Relaxed structures: CdHgSe2

Films of CdHgSe2 with (010) faces were cut to different thicknesses. Each has the bulk's composition, and bare surfaces. Indices refer to the conventional cell of the ordered crystal (Cm). On the cubic axes of the simpler crystal in which Cd and Hg aren't told apart, (010) is of the type {110}. The in-plane lattice was held at the bulk's, and all atoms relaxed.

CdHgSe2 (Cm), relaxed in HSE06:
{"group": "Cm", "cell": {"a": 14.453, "b": 4.361, "c": 7.537, "beta": 100.06}, "sites": [["Cd", "2a", 0.2496, 0.5, 0.2475], ["Cd", "2a", 0.4993, 0, 0.4979], ["Hg", "2a", 0.2492, 0, 0.7475], ["Hg", "2a", 0.4995, 0.5, 0.9995], ["Se", "2a", 0.1862, 0.5, 0.5587], ["Se", "2a", 0.1875, 0, 0.0619], ["Se", "2a", 0.4366, 0.5, 0.3127], ["Se", "2a", 0.437, 0, 0.8103]]}

The (010) surface of CdHgSe2 (Cm), 4.3 Å film, relaxed in HSE06:
16
Lattice="7.5371 0.0014 0 -2.5279 14.2303 0 0 0 15.1625" pbc="T T F"
Se 3.563 2.528 6.265
Se 1.067 6.108 6.302
Se -1.453 9.65 6.308
Se 3.559 13.187 6.277
Cd 3.946 0.128 7.206
Cd 1.425 3.692 7.207
Hg -1.1 7.23 7.243
Hg 3.915 10.772 7.24
Hg 0.164 0.115 7.919
Hg 5.179 3.657 7.923
Cd 2.682 7.243 7.957
Cd 0.161 10.807 7.956
Se -0.189 2.535 8.854
Se 4.823 6.072 8.885
Se 2.3 9.644 8.898
Se -0.197 13.223 8.86

The (010) surface of CdHgSe2 (Cm), 4.3 Å film, relaxed in PBEsol:
16
Lattice="7.4711 0.0019 0 -2.5048 14.1066 0 0 0 15.1625" pbc="T T F"
Se 3.529 2.503 6.249
Se 1.063 6.052 6.295
Se -1.437 9.569 6.302
Se 3.523 13.074 6.263
Cd 3.911 0.128 7.215
Cd 1.418 3.66 7.22
Hg -1.087 7.168 7.26
Hg 3.878 10.68 7.253
Hg 0.165 0.115 7.902
Hg 5.13 3.627 7.909
Cd 2.658 7.181 7.948
Cd 0.165 10.713 7.943
Se -0.185 2.516 8.86
Se 4.776 6.021 8.9
Se 2.276 9.556 8.914
Se -0.189 13.105 8.868

The (010) surface of CdHgSe2 (Cm), 4.3 Å film, relaxed in r2SCAN:
16
Lattice="7.5313 0.0009 0 -2.5268 14.2245 0 0 0 15.1625" pbc="T T F"
Se 3.553 2.523 6.244
Se 1.069 6.106 6.298
Se -1.449 9.647 6.302
Se 3.547 13.176 6.257
Cd 3.947 0.132 7.21
Cd 1.43 3.695 7.216
Hg -1.099 7.228 7.266
Hg 3.911 10.765 7.256
Hg 0.164 0.115 7.896
Hg 5.175 3.653 7.906
Cd 0.166 10.808 7.946
Cd 2.684 7.244 7.952
Se -0.186 2.535 8.86
Se 4.81 6.064 8.906
Se 2.29 9.635 8.918
Se -0.194 13.218 8.865

The (010) surface of CdHgSe2 (Cm), 6.5 Å film, relaxed in HSE06:
24
Lattice="7.5371 0.0014 0 -2.5279 14.2303 0 0 0 17.325" pbc="T T F"
Se 3.712 2.633 6.309
Se 1.263 6.195 6.347
Se -1.266 9.768 6.346
Se 3.698 13.33 6.315
Cd 3.903 0.116 6.896
Cd 1.403 3.671 6.904
Hg -1.019 7.253 6.932
Hg 3.984 10.819 6.916
Se -0.189 2.567 8.663
Hg 4.706 3.362 8.663
Se 4.886 6.093 8.663
Cd 2.358 6.974 8.663
Se 2.357 9.671 8.663
Cd -0.177 10.555 8.663
Se -0.208 13.243 8.663
Hg 4.689 14.083 8.663
Cd 3.903 0.116 10.429
Cd 1.403 3.671 10.421
Hg -1.019 7.253 10.393
Hg 3.984 10.819 10.409
Se 3.712 2.633 11.016
Se 1.263 6.195 10.978
Se -1.266 9.768 10.979
Se 3.698 13.33 11.01

The (010) surface of CdHgSe2 (Cm), 6.5 Å film, relaxed in PBEsol:
24
Lattice="7.4711 0.0019 0 -2.5048 14.1066 0 0 0 17.325" pbc="T T F"
Se 3.69 2.612 6.304
Se 3.665 13.223 6.313
Se 1.274 6.142 6.35
Se -1.246 9.692 6.352
Cd 3.876 0.122 6.95
Cd 1.413 3.646 6.96
Hg -0.991 7.198 6.98
Hg 3.95 10.732 6.964
Se -0.205 2.541 8.663
Hg 4.638 3.316 8.663
Se 4.834 6.026 8.663
Cd 2.325 6.894 8.663
Se 2.313 9.57 8.663
Cd -0.198 10.454 8.663
Se -0.232 13.12 8.663
Hg 4.619 13.953 8.663
Hg -0.991 7.198 10.345
Cd 3.876 0.122 10.375
Cd 1.413 3.646 10.365
Hg 3.95 10.732 10.361
Se 3.69 2.612 11.021
Se 1.274 6.142 10.975
Se -1.246 9.692 10.973
Se 3.665 13.223 11.012

The (010) surface of CdHgSe2 (Cm), 6.5 Å film, relaxed in r2SCAN:
24
Lattice="7.5313 0.0009 0 -2.5268 14.2245 0 0 0 17.325" pbc="T T F"
Se 3.71 2.629 6.288
Se 1.284 6.192 6.341
Se -1.252 9.771 6.341
Se 3.688 13.331 6.296
Cd 3.899 0.118 6.917
Cd 1.411 3.674 6.928
Hg 3.991 10.82 6.937
Hg -0.996 7.257 6.958
Se -0.2 2.567 8.663
Hg 4.66 3.332 8.663
Se 4.882 6.076 8.663
Cd 2.36 6.963 8.663
Se 2.342 9.659 8.663
Cd -0.187 10.554 8.663
Se -0.228 13.241 8.663
Hg 4.632 14.066 8.663
Cd 3.899 0.118 10.408
Cd 1.411 3.674 10.397
Hg -0.996 7.257 10.367
Hg 3.991 10.82 10.388
Se 3.71 2.629 11.037
Se 1.284 6.192 10.984
Se -1.252 9.771 10.984
Se 3.688 13.331 11.029

The (010) surface of CdHgSe2 (Cm), 8.7 Å film, relaxed in HSE06:
32
Lattice="7.5371 0.0014 0 -2.5279 14.2303 0 0 0 19.4875" pbc="T T F"
Se 3.678 2.588 6.233
Se 1.201 6.187 6.277
Se -1.333 9.753 6.3
Se 3.673 13.254 6.267
Cd 1.471 3.722 7.034
Cd 3.992 0.143 7.064
Hg -1.026 7.281 7.059
Hg 3.96 10.784 7.106
Hg 4.94 3.561 8.29
Hg 4.954 14.182 8.331
Cd 2.417 7.065 8.429
Cd -0.108 10.594 8.463
Se -0.123 2.596 8.753
Se 4.908 6.165 8.788
Se 2.37 9.696 8.836
Se -0.117 13.252 8.791
Se 3.634 2.58 10.651
Se 1.147 6.137 10.696
Se -1.387 9.712 10.734
Se 3.644 13.28 10.7
Cd 1.156 3.479 11.025
Cd 1.153 14.18 11.059
Hg 6.218 7.067 11.157
Hg 3.676 10.676 11.197
Hg 0.238 0.166 12.428
Hg 5.223 3.669 12.382
Cd 2.728 7.258 12.424
Cd 0.207 10.837 12.453
Se -0.069 2.638 13.187
Se 4.937 6.139 13.22
Se -0.063 13.302 13.211
Se 2.414 9.703 13.255

The (010) surface of CdHgSe2 (Cm), 8.7 Å film, relaxed in PBEsol:
32
Lattice="7.4711 0.0019 0 -2.5048 14.1066 0 0 0 19.4875" pbc="T T F"
Se 3.645 2.563 6.249
Se 1.203 6.125 6.292
Se -1.315 9.67 6.308
Se 3.638 13.15 6.275
Cd 3.968 0.154 7.13
Cd 1.479 3.694 7.112
Hg -0.997 7.224 7.115
Hg 3.936 10.708 7.149
Hg 4.88 3.519 8.32
Cd 2.388 6.996 8.437
Hg 4.898 14.056 8.351
Cd -0.112 10.497 8.462
Se -0.13 2.574 8.791
Se 4.858 6.113 8.817
Se -0.121 13.128 8.818
Se 2.343 9.605 8.856
Se 3.595 2.551 10.632
Se 1.131 6.075 10.669
Se -1.382 9.627 10.697
Se 3.606 13.166 10.671
Cd 1.14 3.444 11.026
Hg 6.151 7.003 11.136
Cd 1.136 14.049 11.051
Hg 3.628 10.573 11.168
Hg 5.188 3.655 12.338
Hg 0.255 0.17 12.373
Cd 2.715 7.207 12.358
Cd 0.226 10.747 12.375
Se -0.063 2.617 13.179
Se 4.89 6.097 13.212
Se 2.392 9.617 13.239
Se -0.05 13.178 13.195

The (010) surface of CdHgSe2 (Cm), 8.7 Å film, relaxed in r2SCAN:
32
Lattice="7.5313 0.0009 0 -2.5268 14.2245 0 0 0 19.4875" pbc="T T F"
Se 3.657 2.567 6.217
Se 3.657 13.236 6.248
Se 1.199 6.173 6.269
Se -1.335 9.749 6.288
Cd 4.008 0.147 7.112
Cd 1.483 3.725 7.083
Hg -1.014 7.284 7.1
Hg 3.961 10.773 7.151
Hg 4.934 3.589 8.241
Hg 4.97 14.19 8.277
Cd 2.414 7.065 8.41
Cd -0.109 10.586 8.445
Se -0.136 2.597 8.777
Se 4.896 6.168 8.821
Se -0.118 13.238 8.814
Se 2.354 9.683 8.868
Se 3.617 2.57 10.619
Se 1.145 6.125 10.673
Se -1.399 9.709 10.711
Se 3.632 13.281 10.666
Cd 1.154 3.473 11.042
Cd 1.15 14.177 11.078
Hg 6.234 7.078 11.211
Hg 3.671 10.701 11.247
Hg 5.224 3.66 12.336
Hg 0.249 0.172 12.387
Cd 2.745 7.259 12.375
Cd 0.219 10.838 12.404
Se -0.072 2.637 13.199
Se 4.921 6.123 13.239
Se -0.064 13.286 13.218
Se 2.394 9.679 13.27

The (010) surface of CdHgSe2 (Cm), 10.8 Å film, relaxed in HSE06:
40
Lattice="7.5371 0.0014 0 -2.5279 14.2303 0 0 0 21.65" pbc="T T F"
Se 3.74 2.645 6.271
Se 1.283 6.22 6.313
Se -1.252 9.791 6.313
Se 3.726 13.328 6.278
Cd 3.988 0.161 6.968
Cd 1.484 3.726 6.97
Hg -0.967 7.303 6.98
Hg 4.02 10.841 6.979
Hg 4.858 3.461 8.508
Hg 4.847 14.148 8.512
Cd 2.414 7.034 8.561
Cd -0.124 10.601 8.567
Se -0.121 2.601 8.673
Se 4.928 6.148 8.664
Se 2.389 9.702 8.673
Se -0.136 13.268 8.676
Se 3.692 2.624 10.825
Cd 1.163 3.49 10.825
Se 1.221 6.167 10.825
Hg 6.228 7.049 10.825
Se -1.319 9.74 10.825
Hg 3.691 10.645 10.825
Se 3.675 13.319 10.825
Cd 1.139 14.184 10.825
Se -0.121 2.601 12.977
Se 4.928 6.148 12.986
Se 2.389 9.702 12.977
Se -0.136 13.268 12.974
Hg 4.858 3.461 13.142
Cd 2.414 7.034 13.089
Cd -0.124 10.601 13.083
Hg 4.847 14.148 13.138
Cd 3.988 0.161 14.682
Cd 1.484 3.726 14.68
Hg -0.967 7.303 14.67
Hg 4.02 10.841 14.671
Se 1.283 6.22 15.337
Se -1.252 9.791 15.337
Se 3.74 2.645 15.379
Se 3.726 13.328 15.372

The (010) surface of CdHgSe2 (Cm), 10.8 Å film, relaxed in PBEsol:
40
Lattice="7.4711 0.0019 0 -2.5048 14.1066 0 0 0 21.65" pbc="T T F"
Se 3.711 2.618 6.284
Se 1.29 6.163 6.337
Se -1.233 9.712 6.339
Se 3.69 13.219 6.295
Cd 3.965 0.17 7.044
Cd 1.496 3.7 7.049
Hg -0.939 7.246 7.046
Hg 3.99 10.756 7.043
Hg 4.798 3.428 8.522
Hg 4.791 14.025 8.526
Cd 2.387 6.964 8.578
Cd -0.131 10.503 8.583
Se -0.13 2.579 8.701
Se 4.879 6.091 8.692
Se 2.355 9.607 8.701
Se -0.147 13.145 8.704
Se 3.658 2.596 10.825
Cd 1.154 3.457 10.825
Se 1.222 6.108 10.825
Hg 6.186 6.996 10.825
Se -1.304 9.662 10.825
Hg 3.657 10.557 10.825
Se 3.638 13.211 10.825
Cd 1.124 14.056 10.825
Se -0.13 2.579 12.949
Se 2.355 9.607 12.949
Se -0.147 13.145 12.946
Se 4.879 6.091 12.958
Hg 4.798 3.428 13.128
Cd 2.387 6.964 13.072
Cd -0.131 10.503 13.067
Hg 4.791 14.025 13.124
Cd 3.965 0.17 14.606
Cd 1.496 3.7 14.601
Hg -0.939 7.246 14.604
Hg 3.99 10.756 14.607
Se 1.29 6.163 15.313
Se -1.233 9.712 15.311
Se 3.711 2.618 15.366
Se 3.69 13.219 15.356

The (010) surface of CdHgSe2 (Cm), 10.8 Å film, relaxed in r2SCAN:
40
Lattice="7.5313 0.0009 0 -2.5268 14.2245 0 0 0 21.65" pbc="T T F"
Se 3.734 2.635 6.248
Se 1.301 6.217 6.309
Se -1.242 9.795 6.308
Se 3.716 13.32 6.259
Cd 3.995 0.166 6.995
Cd 1.5 3.731 6.999
Hg -0.943 7.31 7.009
Hg 4.026 10.838 7.009
Hg 4.832 3.452 8.496
Hg 4.822 14.141 8.498
Cd 2.411 7.027 8.564
Cd -0.132 10.597 8.568
Se -0.127 2.604 8.675
Se 4.921 6.141 8.667
Se 2.374 9.691 8.682
Se -0.145 13.261 8.68
Se 3.683 2.617 10.825
Cd 1.156 3.481 10.825
Se 1.232 6.156 10.825
Hg 6.233 7.042 10.825
Se -1.315 9.739 10.825
Hg 3.69 10.651 10.825
Se 3.664 13.324 10.825
Cd 1.127 14.175 10.825
Se -0.127 2.604 12.975
Se 4.921 6.141 12.983
Se 2.374 9.691 12.968
Se -0.145 13.261 12.97
Cd 2.411 7.027 13.086
Cd -0.132 10.597 13.082
Hg 4.832 3.452 13.154
Hg 4.822 14.141 13.152
Hg -0.943 7.31 14.641
Hg 4.026 10.838 14.641
Cd 3.995 0.166 14.655
Cd 1.5 3.731 14.651
Se 1.301 6.217 15.341
Se -1.242 9.795 15.342
Se 3.734 2.635 15.402
Se 3.716 13.32 15.392
